Hexagonal K2Ag2SeTe from first principles

This crystal was derived from Rb2Ag2SeTe (P-6m2) by replacing Rb by K.

How was it computed?
The geometry is from r2SCAN (our DFT code, 500 eV cutoff) under symmetry constraints. Values from the hybrid HSE06 (our DFT code), PBEsol (our DFT code) and the machine-learned potential MACE-MPA-0 follow a separate relaxation.

Computing times, on virtual CPUs of a shared AMD EPYC server
Method | k-points | One run
r2SCAN (our DFT code) | 7×7×3 | 45 s on 1 CPU
r2SCAN (VASP) | 7×7×3 | not given
PBEsol (our DFT code) | 7×7×3 | 28 s on 1 CPU
SCAN (GPAW) | 7×7×3 | not given
SCAN+rVV10 (VASP) | 7×7×3 | not given
HISS (our DFT code) | 4×4×2 | 77 s on 1 CPU
HSE06 (our DFT code) | 4×4×2 | 63 s on 1 CPU
MACE-MPA-0 | n/a | under 1 s on 1 CPU
One run is the wall time to compute the 6-atom cell from scratch, at fixed geometry with those k-points, plus any analysis of its bands, orbitals and charges, which differs between methods. Semilocal runs correct the energies, forces and stresses of HISS (our DFT code) and HSE06 (our DFT code) for a coarse k-mesh, and a single run's time leaves them out.

Spin-orbit coupling is left out of the properties listed below, though the crystal holds Te. The HSE06 k-mesh is coarse, which can put its gap about 0.1 eV off.

Where are the atoms?
data_K2Ag2SeTe
_symmetry_space_group_name_H-M 'P-6m2'
_symmetry_Int_Tables_number 187
_cell_length_a 4.681
_cell_length_b 4.681
_cell_length_c 9.346
_cell_angle_alpha 90
_cell_angle_beta 90
_cell_angle_gamma 120
loop_
_atom_site_label
_atom_site_fract_x
_atom_site_fract_y
_atom_site_fract_z
Se1 0.6667 0.3333 0
K1 0 0 0.2393
Ag1 0.3333 0.6667 0
Ag2 0.6667 0.3333 0.5
Te1 0.3333 0.6667 0.5

What does the calculation predict?
Property | r2SCAN | HSE06 | PBEsol | MACE-MPA-0
Band gap (eV) | 0.29 | 0.72 | 0.00 | n/a
Formation energy (eV/atom) | −0.781 | −0.776 | −0.624 | −0.684
Volume per atom (Å³) | 29.56 | 30.32 | 28.81 | 31.09
Bulk modulus (GPa) | n/a | n/a | 29 | 22
Harmonic-mean electron mass (m_e) | n/a | 0.137 | n/a | n/a
Harmonic-mean hole mass (m_e) | n/a | 0.22 | n/a | n/a
Shear modulus (GPa) | n/a | n/a | 16 | 13
Debye temperature from elasticity (K) | n/a | n/a | 197 | 176

The r2SCAN gap is so narrow that the bands may be crossed or inverted. The hybrid HISS in our DFT code disagrees on the band gap, giving 1.07 eV.

What is known of its stability?
At 0 K, r2SCAN finds no imaginary vibration at the zone centre.